Relaxed structures: Ag2Cd

Biaxial strain was applied to Ag2Cd in the (001) plane. Positive strain is tensile. The atoms and the rest of the lattice relaxed, so that the only stress is the imposed one.

Ag2Cd (I4/mmm), unstable to distortion according to a learned potential, relaxed in PBEsol (VASP):
{"group": "I4/mmm", "cell": {"a": 3.386, "c": 9.248}, "sites": [["Ag", "4e", 0, 0, 0.3314], ["Cd", "2a", 0, 0, 0]]}

Ag2Cd (I4/mmm), -1.5% biaxial strain in the (001) plane, relaxed in PBEsol (VASP):
{"group": "I4/mmm", "cell": {"a": 3.335, "c": 9.447}, "sites": [["Ag", "4e", 0, 0, 0.3314], ["Cd", "2a", 0, 0, 0]]}

Ag2Cd (I4/mmm), -0.75% biaxial strain in the (001) plane, relaxed in PBEsol (VASP):
{"group": "I4/mmm", "cell": {"a": 3.36, "c": 9.339}, "sites": [["Ag", "4e", 0, 0, 0.3314], ["Cd", "2a", 0, 0, 0]]}

Ag2Cd (I4/mmm), +0.75% biaxial strain in the (001) plane, relaxed in PBEsol (VASP):
{"group": "I4/mmm", "cell": {"a": 3.411, "c": 9.16}, "sites": [["Ag", "4e", 0, 0, 0.3314], ["Cd", "2a", 0, 0, 0]]}

Ag2Cd (I4/mmm), +1.5% biaxial strain in the (001) plane, relaxed in PBEsol (VASP):
{"group": "I4/mmm", "cell": {"a": 3.436, "c": 9.07}, "sites": [["Ag", "4e", 0, 0, 0.3314], ["Cd", "2a", 0, 0, 0]]}

Ag2Cd (I4/mmm), +1.5% biaxial strain in the (001) plane, other dimensions held, relaxed in PBEsol (VASP):
{"group": "I4/mmm", "cell": {"a": 3.436, "c": 9.249}, "sites": [["Ag", "4e", 0, 0, 0.3312], ["Cd", "2a", 0, 0, 0]]}
